Relaxed structures: NiFe

The crystal structure of NiFe was changed from R-3m to Cmmm or CsCl type. The composition was held, and the atoms and the lattice relaxed within each structure's symmetry.

NiFe (R-3m), spin-polarized, unstable to distortion according to a learned potential, relaxed in PBEsol:
{"group": "R-3m", "cell": {"a": 3.947, "c": 19.349}, "sites": [["Fe", "6c", 0, 0, 0.1881], ["Fe", "6c", 0, 0, 0.4359], ["Ni", "6c", 0, 0, 0.0636], ["Ni", "6c", 0, 0, 0.3127]]}
